Relaxed structures: YTaO4

In YTaO4, every Y atom was replaced by Al, Sc or La. Each began in the structure of YTaO4, and the atoms and the lattice relaxed within its symmetry.

ScTaO4 (P-4m2), unstable to distortion according to a learned potential, relaxed in PBEsol (GPAW):
{"group": "P-4m2", "cell": {"a": 3.484, "c": 5.134}, "sites": [["O", "2g", 0, 0.5, 0.1831], ["O", "2g", 0, 0.5, 0.7107], ["Sc", "1c", 0.5, 0.5, 0.5], ["Ta", "1a", 0, 0, 0]]}

ScTaO4 (P-4m2), held on the lattice of YTaO4, relaxed in PBEsol (GPAW):
{"group": "P-4m2", "cell": {"a": 3.555, "c": 5.321}, "sites": [["O", "2g", 0, 0.5, 0.1667], ["O", "2g", 0, 0.5, 0.7009], ["Sc", "1c", 0.5, 0.5, 0.5], ["Ta", "1a", 0, 0, 0]]}
